Relaxed structures: Cd2ZnF6

Hydrostatic pressure was applied to Cd2ZnF6. The atoms and the lattice relaxed at each pressure.

Cd2ZnF6 (Immm), at 3 GPa, relaxed in rev-vdW-DF2 (VASP):
{"group": "Immm", "cell": {"a": 3.761, "b": 5.284, "c": 11.015}, "sites": [["Cd", "4i", 0, 0, 0.1646], ["F", "4g", 0, 0.2677, 0], ["F", "8l", 0, 0.2414, 0.3411], ["Zn", "2c", 0, 0, 0.5]]}

Cd2ZnF6 (Immm), at 6 GPa, relaxed in rev-vdW-DF2 (VASP):
{"group": "Immm", "cell": {"a": 3.725, "b": 5.246, "c": 10.943}, "sites": [["Cd", "4i", 0, 0, 0.1646], ["F", "4g", 0, 0.2683, 0], ["F", "8l", 0, 0.2413, 0.3411], ["Zn", "2c", 0, 0, 0.5]]}

Cd2ZnF6 (Immm), at 12 GPa, relaxed in rev-vdW-DF2 (VASP):
{"group": "Immm", "cell": {"a": 3.67, "b": 5.182, "c": 10.805}, "sites": [["Cd", "4i", 0, 0, 0.1647], ["F", "4g", 0, 0.2691, 0], ["F", "8l", 0, 0.2411, 0.3411], ["Zn", "2c", 0, 0, 0.5]]}
